Relaxed structures: ZrO2

In ZrO2, one Zr atom in 8 was replaced by Ge, Y or Hf. All runs used one cell of 24 atoms, in which the atoms and the lattice relaxed.

Ge substituting for Zr in ZrO2 (P42/mnm), 1 in 8, relaxed in PBEsol (Quantum ESPRESSO):
{"group": "Immm", "cell": {"a": 6.791, "b": 6.795, "c": 12.801}, "sites": [["Ge", "2a", 0, 0, 0], ["O", "4g", 0, 0.2946, 0], ["O", "4h", 0, 0.3035, 0.5], ["O", "8l", 0, 0.306, 0.2504], ["O", "8m", 0.188, 0, 0.1124], ["O", "8m", 0.1936, 0, 0.372], ["Zr", "2c", 0, 0, 0.5], ["Zr", "4i", 0, 0, 0.2454], ["Zr", "4j", 0, 0.5, 0.1235], ["Zr", "4j", 0, 0.5, 0.3768]]}

Y substituting for Zr in ZrO2 (P42/mnm), 1 in 8, relaxed in PBEsol (Quantum ESPRESSO):
{"group": "Immm", "cell": {"a": 6.9, "b": 6.935, "c": 13.077}, "sites": [["O", "4g", 0, 0.3152, 0], ["O", "4h", 0, 0.3065, 0.5], ["O", "8l", 0, 0.3048, 0.2497], ["O", "8m", 0.1946, 0, 0.377], ["O", "8m", 0.2008, 0, 0.1352], ["Y", "2a", 0, 0, 0], ["Zr", "2c", 0, 0, 0.5], ["Zr", "4i", 0, 0, 0.2513], ["Zr", "4j", 0, 0.5, 0.1232], ["Zr", "4j", 0, 0.5, 0.3735]]}

Hf substituting for Zr in ZrO2 (P42/mnm), 1 in 8, relaxed in PBEsol (Quantum ESPRESSO):
{"group": "Immm", "cell": {"a": 6.855, "b": 6.858, "c": 12.947}, "sites": [["Hf", "2a", 0, 0, 0], ["O", "4e", 0.1953, 0.5, 0.5], ["O", "4f", 0.1945, 0.5, 0], ["O", "8l", 0, 0.194, 0.124], ["O", "8l", 0, 0.1943, 0.3748], ["O", "8m", 0.1943, 0.5, 0.25], ["Zr", "2c", 0, 0, 0.5], ["Zr", "4i", 0, 0, 0.2497], ["Zr", "4j", 0, 0.5, 0.1249], ["Zr", "4j", 0, 0.5, 0.3751]]}
